Relaxed structures: Cd5ZnSe6

In Cd5ZnSe6, one Cd atom in 10 (site 2 of 3) was replaced by Al, In or Bi. All runs used one cell of 24 atoms, in which the atoms and the lattice relaxed.

Cd5ZnSe6 (R3), relaxed in PBEsol (GPAW):
{"group": "R3", "cell": {"a": 7.344, "c": 20.783}, "sites": [["Cd", "3a", 0, 0, 0.6696], ["Cd", "3a", 0, 0, 0.9957], ["Cd", "9b", 0.007, 0.3343, 0.1673], ["Se", "3a", 0, 0, 0.1221], ["Se", "3a", 0, 0, 0.452], ["Se", "3a", 0, 0, 0.7957], ["Se", "9b", 0.0043, 0.318, 0.2939], ["Zn", "3a", 0, 0, 0.3332]]}

Al substituting for Cd (site 2 of 3) in Cd5ZnSe6 (R3), 1 in 10, relaxed in PBEsol (GPAW):
24
Lattice="-3.6724 6.3608 0 3.6724 6.3608 0 0 -4.2406 -13.8457" pbc="T T T"
Cd 0 0 -13.825
Al 0 8.481 -13.817
Se -1.33 2.257 -13.082
Se 2.383 4.08 -13.082
Se -1.052 6.384 -13.082
Cd -1.232 2.116 -10.396
Cd 2.455 4.236 -10.396
Cd -1.224 6.369 -10.396
Se 0 0 -9.455
Se 0 4.241 -9.524
Se 0 8.481 -9.5
Zn 0 0 -6.97
Cd 0 4.241 -6.877
Cd 0 8.481 -6.864
Se -1.15 1.988 -6.09
Se 2.525 4.371 -6.09
Se -1.376 6.362 -6.09
Cd -1.229 2.1 -3.47
Cd 2.469 4.246 -3.47
Cd -1.239 6.376 -3.47
Se 0 4.241 -2.61
Se 0 8.481 -2.507
Se 0 0 -2.398
Zn 0 8.481 -0.064

In substituting for Cd (site 2 of 3) in Cd5ZnSe6 (R3), 1 in 10, relaxed in PBEsol (GPAW):
24
Lattice="-3.6979 6.405 0 3.6979 6.405 0 0 -4.27 -13.8389" pbc="T T T"
In 0 8.54 -13.655
Se -1.053 2.23 -13.013
Se 2.293 4.378 -13.013
Se -1.24 6.202 -13.013
Cd -1.175 2.132 -10.359
Cd 2.44 4.321 -10.359
Cd -1.264 6.357 -10.359
Se 0 8.54 -9.624
Se 0 0 -9.382
Se 0 4.27 -9.443
Cd 0 8.54 -6.983
Zn 0 0 -6.91
Cd 0 4.27 -6.806
Se -1.193 2.005 -6.113
Se 2.558 4.369 -6.113
Se -1.365 6.436 -6.113
Cd -1.261 2.093 -3.485
Cd 2.516 4.267 -3.485
Cd -1.255 6.45 -3.485
Se 0 4.27 -2.718
Se 0 0 -2.516
Se 0 8.54 -2.496
Cd 0 4.27 -0.109
Zn 0 8.54 -0.045

Bi substituting for Cd (site 2 of 3) in Cd5ZnSe6 (R3), 1 in 10, spin-polarized, relaxed in PBEsol (GPAW) (doubtful):
24
Lattice="-3.7047 6.4167 0 3.7047 6.4167 0 0 -4.2778 -13.9192" pbc="T T T"
Bi 0 8.556 -13.332
Se -0.863 2.217 -13.061
Se 2.216 4.561 -13.061
Se -1.354 6.055 -13.061
Cd -1.14 2.137 -10.409
Cd 2.424 4.361 -10.409
Cd -1.284 6.336 -10.409
Se 0 8.556 -9.741
Se 0 4.278 -9.464
Se 0 0 -9.415
Cd 0 8.556 -7.077
Zn 0 0 -6.938
Cd 0 4.278 -6.813
Se -1.204 2.005 -6.165
Se 2.571 4.371 -6.165
Se -1.366 6.457 -6.165
Cd -1.237 2.031 -3.528
Cd 2.564 4.33 -3.528
Cd -1.327 6.472 -3.528
Se 0 4.278 -2.855
Se 0 8.556 -2.575
Se 0 0 -2.446
Cd 0 4.278 -0.283
Zn 0 8.556 -0.153
